Relaxed structures: MnCo2Ge

In MnCo2Ge, one Co atom in 16 was replaced by Cu or Zn. All runs used one cell of 32 atoms, in which the atoms and the lattice relaxed.

Cu substituting for Co in MnCo2Ge (Fm-3m), 1 in 16, spin-polarized, relaxed in r2SCAN:
{"group": "F-43m", "cell": {"a": 11.426}, "sites": [["Co", "4b", 0, 0, 0.5], ["Co", "4c", 0.25, 0.25, 0.25], ["Co", "4d", 0.25, 0.25, 0.75], ["Co", "24f", 0, 0, 0.2481], ["Co", "24g", 0.0002, 0.25, 0.75], ["Cu", "4a", 0, 0, 0], ["Ge", "16e", 0.1245, 0.1245, 0.3755], ["Ge", "16e", 0.1281, 0.1281, 0.8719], ["Mn", "16e", 0.1245, 0.1245, 0.6245], ["Mn", "16e", 0.1275, 0.1275, 0.1275]]}

Cu substituting for Co in MnCo2Ge (Fm-3m), 1 in 16, spin-polarized, relaxed in PBEsol:
{"group": "F-43m", "cell": {"a": 11.323}, "sites": [["Co", "4b", 0, 0, 0.5], ["Co", "4c", 0.25, 0.25, 0.25], ["Co", "4d", 0.25, 0.25, 0.75], ["Co", "24f", 0, 0, 0.2513], ["Co", "24g", 0.0003, 0.25, 0.75], ["Cu", "4a", 0, 0, 0], ["Ge", "16e", 0.1247, 0.1247, 0.3753], ["Ge", "16e", 0.1257, 0.1257, 0.8743], ["Mn", "16e", 0.1248, 0.1248, 0.6248], ["Mn", "16e", 0.1255, 0.1255, 0.1255]]}

Cu substituting for Co in MnCo2Ge (Fm-3m), 1 in 16, spin-polarized, relaxed in r2SCAN+rVV10:
{"group": "F-43m", "cell": {"a": 11.39}, "sites": [["Co", "4b", 0, 0, 0.5], ["Co", "4c", 0.25, 0.25, 0.25], ["Co", "4d", 0.25, 0.25, 0.75], ["Co", "24f", 0, 0, 0.2481], ["Co", "24g", 0.0002, 0.25, 0.75], ["Cu", "4a", 0, 0, 0], ["Ge", "16e", 0.1245, 0.1245, 0.3755], ["Ge", "16e", 0.128, 0.128, 0.872], ["Mn", "16e", 0.1245, 0.1245, 0.6245], ["Mn", "16e", 0.1274, 0.1274, 0.1274]]}

Zn substituting for Co in MnCo2Ge (Fm-3m), 1 in 16, spin-polarized, relaxed in r2SCAN:
{"group": "F-43m", "cell": {"a": 11.466}, "sites": [["Co", "4b", 0, 0, 0.5], ["Co", "4c", 0.25, 0.25, 0.25], ["Co", "4d", 0.25, 0.25, 0.75], ["Co", "24f", 0, 0, 0.2472], ["Co", "24g", 0.0002, 0.25, 0.75], ["Ge", "16e", 0.1243, 0.1243, 0.3757], ["Ge", "16e", 0.1304, 0.1304, 0.8696], ["Mn", "16e", 0.124, 0.124, 0.624], ["Mn", "16e", 0.1287, 0.1287, 0.1287], ["Zn", "4a", 0, 0, 0]]}

Zn substituting for Co in MnCo2Ge (Fm-3m), 1 in 16, spin-polarized, relaxed in PBEsol:
{"group": "F-43m", "cell": {"a": 11.35}, "sites": [["Co", "4b", 0, 0, 0.5], ["Co", "4c", 0.25, 0.25, 0.25], ["Co", "4d", 0.25, 0.25, 0.75], ["Co", "24f", 0, 0, 0.2498], ["Co", "24g", 0, 0.25, 0.75], ["Ge", "16e", 0.1246, 0.1246, 0.3754], ["Ge", "16e", 0.1283, 0.1283, 0.8717], ["Mn", "16e", 0.1243, 0.1243, 0.6243], ["Mn", "16e", 0.1261, 0.1261, 0.1261], ["Zn", "4a", 0, 0, 0]]}

Zn substituting for Co in MnCo2Ge (Fm-3m), 1 in 16, spin-polarized, relaxed in r2SCAN+rVV10:
{"group": "F-43m", "cell": {"a": 11.429}, "sites": [["Co", "4b", 0, 0, 0.5], ["Co", "4c", 0.25, 0.25, 0.25], ["Co", "4d", 0.25, 0.25, 0.75], ["Co", "24f", 0, 0, 0.2472], ["Co", "24g", 0.0001, 0.25, 0.75], ["Ge", "16e", 0.1243, 0.1243, 0.3757], ["Ge", "16e", 0.1303, 0.1303, 0.8697], ["Mn", "16e", 0.124, 0.124, 0.624], ["Mn", "16e", 0.1286, 0.1286, 0.1286], ["Zn", "4a", 0, 0, 0]]}
